Na2HgSnSe4 (I-42m)

Na2HgSnSe4 was derived from K2HgSnSe4 (I-42m) by replacing K by Na.

The geometry is from PBEsol (VASP, 450 eV cutoff) under symmetry constraints. Values from the hybrid HSE06 (VASP), the machine-learned potential SevenNet-l3i5 and r2SCAN (VASP) follow a separate relaxation.

Computing times, on virtual CPUs of a shared Intel Xeon server
Method | k-points | One run
PBEsol (VASP) | 5×5×5 | 80 s on 1 CPU
r2SCAN (VASP) | 5×5×5 | 3.5 min on 1 CPU
DD-r2SCANH (VASP) | 3×3×3 | 3.2 min on 4 CPUs
HSE06 (VASP) | 3×3×3 | 2.1 min on 12 CPUs
SevenNet-l3i5 | n/a | under 1 s on 1 CPU
One run is the wall time to compute the 8-atom cell from scratch, at fixed geometry with those k-points, plus any analysis of its bands, orbitals and charges, which differs between methods. One run of DD-r2SCANH (VASP) leaves out the run for its permittivity. Semilocal runs correct the energies, forces and stresses of HSE06 (VASP) for a coarse k-mesh, and a single run's time leaves them out.

Spin-orbit coupling is left out of the properties listed below, though the crystal holds Hg. The HSE06 k-mesh is coarse, which can put its gap about 0.05 eV off.

The crystal is tetragonal (I-42m). Its primitive cell in extended XYZ format, in Å:
8
Lattice="-3.8139 3.8139 3.4089 3.8139 -3.8139 3.4089 3.8139 3.8139 -3.4089" pbc="T T T"
Na 3.814 0 0
Na 0 3.814 0
Se -1.421 1.421 1.83
Se 1.421 1.421 4.988
Se 1.421 -1.421 1.83
Se 2.393 2.393 1.579
Sn 0 0 3.409
Hg 0 0 0

Hg has 4 Se at 2.72 Å.

At 0 K, PBEsol finds no imaginary vibration at the zone centre, though SevenNet-l3i5 finds it unstable, with imaginary vibration at the zone centre (down to 29i cm⁻¹).

Property | PBEsol | HSE06 | SevenNet-l3i5 | r2SCAN
Band gap (eV) | 1.15 | 2.10 | n/a | 1.68
Formation energy (eV/atom) | −0.608 | −0.706 | −0.617 | −0.737
Volume per atom (Å³) | 24.79 | 25.94 | 26.61 | 25.75
Mean static permittivity | 18.9 | n/a | n/a | n/a
Bulk modulus (GPa) | 27 | n/a | n/a | n/a
Harmonic-mean electron mass (m_e) | 0.177 | 0.198 | n/a | 0.218
Mean electronic permittivity | 8.47 | n/a | n/a | n/a

In PBEsol the gap is indirect; the valence edge is mainly Se p; the conduction edge is mainly Se p and Se s. HLE16 in the program VASP disagrees on the harmonic-mean electron mass, giving 0.521 m_e.